CuGaS2 (Ama2)

CuGaS2 was built from CuGaS2 (I-42d) by rearranging the Cu and Ga atoms into a pattern of space group Ama2.

We optimised the atoms and lattice with plane-wave r2SCAN in VASP, keeping the symmetry. We then ran the hybrid HSEsol (VASP) on the result. For comparison we relaxed it with PBEsol (VASP) and the machine-learned potential SevenNet-0+D3(BJ).

Computing times, on virtual CPUs of a shared Intel Xeon server
Method | k-points | One run
r2SCAN (VASP) | 5×5×4 | not given
r2SCAN (GPAW) | 5×5×4 | 6 min on 8 CPUs
PBEsol (VASP) | 5×5×4 | not given
LAK (VASP) | 5×5×4 | not given
HSEsol (VASP) | 3×3×2 | not given
SevenNet-0+D3(BJ) | n/a | under 1 s on 1 CPU
One run is the wall time to compute the 16-atom cell from scratch, at fixed geometry with those k-points, plus any analysis of its bands, orbitals and charges, which differs between methods.

The formation energy's elemental references include the S8 molecule.

{"space_group": "Ama2 (No. 40)", "abc_angstrom": [7.521, 7.509, 10.583], "angles": [90, 90, 90], "sites": [["S", "4b", 0.25, 0.002, 0.6302], ["S", "4b", 0.25, 0.0046, 0.1231], ["S", "8c", 0.0007, 0.2444, 0.8779], ["Cu", "4b", 0.25, 0.243, 0.2533], ["Cu", "4a", 0, 0, 0.0071], ["Ga", "4a", 0, 0, 0.4936], ["Ga", "4b", 0.75, 0.2248, 0.2519]]}

Ga has 4 S at 2.20 to 2.42 Å; Cu has 4 S at 2.25 to 2.34 Å.

Band gap (eV): r2SCAN gives 0.00, HSEsol gives 0.64, PBEsol gives 0.00
Formation energy (eV/atom): r2SCAN gives −0.671, PBEsol gives −0.572, SevenNet-0+D3(BJ) gives −0.608
Volume per atom (Å³): r2SCAN gives 18.68, PBEsol gives 18.37, SevenNet-0+D3(BJ) gives 18.44
Bulk modulus (GPa): SevenNet-0+D3(BJ) gives 73

It has no band gap in r2SCAN.

A sample of this composition has been made, with a cell that fits I-42d (Romero et al., 2011).

At 0 K, SevenNet-0+D3(BJ) finds no imaginary vibration in a supercell of 64 atoms. In r2SCAN another ordering, of space group Fdd2, lies 51 meV/atom lower.